Computed properties of SrAu2Se2 (C2/c)

SrAu2Se2 was built from SrAg2Te2 (P-3m1) by relaxing it anew from a structure of space group C2/c, then replacing Te by Se, then replacing Ag by Au.

How was it computed?
PBEsol: plane-wave DFT (our DFT code), gave the structure
HSE06: hybrid DFT (our DFT code), at the PBEsol geometry
r2SCAN: meta-GGA DFT (VASP), at the PBEsol geometry
mTASK: meta-GGA DFT (VASP), at the PBEsol geometry

Computing times, on virtual CPUs of a shared AMD EPYC server
Method | k-points | One run
PBEsol (our DFT code) | 6×6×4 | 98 s on 1 CPU
r2SCAN (VASP) | 6×6×4 | not given
mTASK (VASP) | 6×6×4 | not given
DD-r2SCANH (VASP) | 3×3×3 | not given
HSE06 (our DFT code) | 4×4×3 | 96 s on 2 CPUs
One run is the wall time to compute the 10-atom cell from scratch, at fixed geometry with those k-points, plus any analysis of its bands, orbitals and charges, which differs between methods. One run of DD-r2SCANH (VASP) leaves out the run for its permittivity. Semilocal runs correct the energies, forces and stresses of HSE06 (our DFT code) for a coarse k-mesh, and a single run's time leaves them out.

mTASK is a more strongly nonlocal form of the meta-GGA TASK, made for the gaps of low-dimensional materials. The HSE06 k-mesh is coarse, which can put its gap about 0.05 eV off.

Where are the atoms?
The crystal is monoclinic (C2/c). Its primitive cell in fractional coordinates:
a, b, c = 7.925, 7.925, 6.071 Å; α, β, γ = 91.79°, 91.79°, 139.53°
Sr 0.6648 0.3352 0.75
Sr 0.3352 0.6648 0.25
Au 0.179 0.3157 0.703
Au 0.821 0.6843 0.297
Au 0.6843 0.821 0.797
Au 0.3157 0.179 0.203
Se 0.2911 0.7089 0.75
Se 0.7089 0.2911 0.25
Se 0.0722 0.9278 0.75
Se 0.9278 0.0722 0.25

What does the calculation predict?
Property | PBEsol | HSE06 | r2SCAN | mTASK
Band gap (eV) | 0.42 | 1.02 | 0.74 | 1.39
Formation energy (eV/atom) | −0.714 | n/a | n/a | n/a
Volume per atom (Å³) | 24.64 | n/a | n/a | n/a
Bulk modulus (GPa) | 43 | n/a | n/a | n/a
Harmonic-mean electron mass (m_e) | 0.242 | 0.280 | 0.289 | 0.382
Harmonic-mean hole mass (m_e) | 0.77 | 0.76 | 0.84 | 0.95

In PBEsol the gap is indirect; the valence edge is mainly Se p and Au d.

What is known of its stability?
At 0 K, PBEsol finds it unstable, with imaginary vibration at the zone centre (down to 30i cm⁻¹). The machine-learned potential PET-OMat-S relaxes the crystal into a higher symmetry, or very nearly so.